Crystal record: TaNb3Ru2 (Amm2)

This crystal was modelled from Ta2Ru (I4/mmm) by replacing 75% of the Ta by Nb in an ordered pattern.

The DFT code relaxed the cell in r2SCAN, with the DFT code's soft PAW datasets, plane waves to 500 eV, Gaussian smearing of 0.1 eV. A copy was also relaxed with the hybrid HSE06, PBEsol and the machine-learned potential MACE-MPA-0.

Computing times, on virtual CPUs of a shared AMD EPYC server
Method | k-points | One run
r2SCAN | 8×9×9 | 81 s on 1 CPU
PBEsol | 8×9×9 | 51 s on 1 CPU
r2SCAN+D3(BJ)-ATM+SOC | 8×9×9 | 1.8 min on 2 CPUs
HSE06 | 7×7×7 | 58 s on 4 CPUs
MACE-MPA-0 | n/a | under 1 s on 1 CPU
One run is the wall time to compute the 6-atom cell from scratch, at fixed geometry with those k-points, plus any analysis of its bands, orbitals and charges, which differs between methods.

HSE06 tends to make a metal's bands too wide and its moments too large, so a GGA is often nearer to measurement. The density of states is a broadened average over interpolated bands, and can be 20% or more from the value at the Fermi level itself. A review of the runs doubts the density of states, as the average over energy may be far from the value at the Fermi level itself, and can even change the other way.

data_TaNb3Ru2
_symmetry_space_group_name_H-M 'Amm2'
_symmetry_Int_Tables_number 38
_cell_length_a 4.525
_cell_length_b 4.518
_cell_length_c 9.699
_cell_angle_alpha 90
_cell_angle_beta 90
_cell_angle_gamma 90
loop_
_atom_site_label
_atom_site_fract_x
_atom_site_fract_y
_atom_site_fract_z
Ru1 0 0 0.0006
Ru2 0.5 0 0.498
Nb1 0 0 0.6653
Nb2 0.5 0 0.1618
Nb3 0.5 0 0.8341
Ta1 0 0 0.3402

At 0 K, PBEsol finds no imaginary vibration at the zone centre.

Property | r2SCAN | HSE06 | PBEsol | MACE-MPA-0
Formation energy (eV/atom) | −0.255 | −0.350 | −0.199 | −0.212
Volume per atom (Å³) | 16.52 | 16.35 | 16.19 | 16.62
Bulk modulus (GPa) | 232 | 243 | 238 | 240
Density of states within 0.4 eV of E_F (states/eV per atom) | 0.82 | 0.60 | 0.86 | n/a
Shear modulus (GPa) | 67 | n/a | 68 | 62
Debye temperature from elasticity (K) | 325 | n/a | 325 | 312

It has no band gap in r2SCAN, and the states at the Fermi level are mainly Nb d and Ru d. It has none in HSE06 either.